Relaxed structures: Ca3La5Se8

One point defect at a time was put into Ca3La5Se8: Se vacancy (next to 3 Ca and 3 La); Ca-on-Se antisite (next to 3 Ca and 3 La). The perfect cell has 32 atoms. Its lattice was held, and the atoms relaxed.

A neutral Se vacancy (next to 3 Ca and 3 La) in Ca3La5Se8 (R-3m), 32-atom cell, relaxed in r2SCAN (VASP):
{"group": "R3m", "cell": {"a": 8.521, "c": 42.118}, "sites": [["Ca", "9b", 0.0014, 0.5007, 0.7503], ["Ca", "9b", 0.1669, 0.3338, 0.5827], ["La", "3a", 0, 0, 0.2508], ["La", "3a", 0, 0, 0.5006], ["La", "3a", 0, 0, 0.7516], ["La", "3a", 0, 0, 0], ["La", "9b", 0.0057, 0.5028, 0.9993], ["La", "9b", 0.0073, 0.5036, 0.5004], ["Se", "3a", 0, 0, 0.1244], ["Se", "3a", 0, 0, 0.3774], ["Se", "3a", 0, 0, 0.623], ["Se", "9b", 0.0097, 0.5048, 0.1235], ["Se", "9b", 0.0099, 0.505, 0.6231], ["Se", "9b", 0.1679, 0.3359, 0.2097], ["Se", "9b", 0.168, 0.336, 0.7096]]}

A neutral Se vacancy (next to 3 Ca and 3 La) in Ca3La5Se8 (R-3m), 32-atom cell, relaxed in PBEsol (Quantum ESPRESSO):
{"group": "R3m", "cell": {"a": 8.408, "c": 41.53}, "sites": [["Ca", "9b", 0.0014, 0.5007, 0.7505], ["Ca", "9b", 0.1668, 0.3335, 0.583], ["La", "3a", 0, 0, 0.0001], ["La", "3a", 0, 0, 0.2494], ["La", "3a", 0, 0, 0.4995], ["La", "3a", 0, 0, 0.7502], ["La", "9b", 0, 0.5, 0.0003], ["La", "9b", 0.0006, 0.5003, 0.4997], ["Se", "3a", 0, 0, 0.3776], ["Se", "3a", 0, 0, 0.6231], ["Se", "3a", 0, 0, 0.8761], ["Se", "9b", 0.0051, 0.5025, 0.6235], ["Se", "9b", 0.0051, 0.5026, 0.1236], ["Se", "9b", 0.17, 0.34, 0.2096], ["Se", "9b", 0.1701, 0.3403, 0.71]]}

A neutral Ca-on-Se antisite (next to 3 Ca and 3 La) in Ca3La5Se8 (R-3m), 32-atom cell, relaxed in r2SCAN (VASP):
{"group": "R3m", "cell": {"a": 8.521, "c": 42.118}, "sites": [["Ca", "3a", 0, 0, 0.8994], ["Ca", "9b", 0.0026, 0.5013, 0.7493], ["Ca", "9b", 0.0556, 0.5278, 0.2517], ["La", "3a", 0, 0, 0.2502], ["La", "3a", 0, 0, 0.4998], ["La", "3a", 0, 0, 0.7493], ["La", "3a", 0, 0, 0.999], ["La", "9b", 0.0008, 0.5004, 0.4995], ["La", "9b", 0.0221, 0.5111, 0.9981], ["Se", "3a", 0, 0, 0.1226], ["Se", "3a", 0, 0, 0.3784], ["Se", "3a", 0, 0, 0.6294], ["Se", "9b", 0.0073, 0.5036, 0.1225], ["Se", "9b", 0.0231, 0.5116, 0.619], ["Se", "9b", 0.1677, 0.3354, 0.7081], ["Se", "9b", 0.1685, 0.3371, 0.2091]]}

A neutral Ca-on-Se antisite (next to 3 Ca and 3 La) in Ca3La5Se8 (R-3m), 32-atom cell, relaxed in PBEsol (Quantum ESPRESSO):
{"group": "R3m", "cell": {"a": 8.408, "c": 41.53}, "sites": [["Ca", "3a", 0, 0, 0.1031], ["Ca", "9b", 0.1675, 0.335, 0.5841], ["Ca", "9b", 0.1936, 0.3872, 0.0808], ["La", "3a", 0, 0, 0.0011], ["La", "3a", 0, 0, 0.2508], ["La", "3a", 0, 0, 0.5003], ["La", "3a", 0, 0, 0.7506], ["La", "9b", 0.0053, 0.5027, 0.5011], ["La", "9b", 0.175, 0.35, 0.3347], ["Se", "3a", 0, 0, 0.3704], ["Se", "3a", 0, 0, 0.622], ["Se", "3a", 0, 0, 0.8782], ["Se", "9b", 0.0033, 0.5017, 0.6251], ["Se", "9b", 0.0055, 0.5028, 0.1242], ["Se", "9b", 0.1699, 0.3398, 0.2107], ["Se", "9b", 0.1764, 0.3527, 0.7137]]}
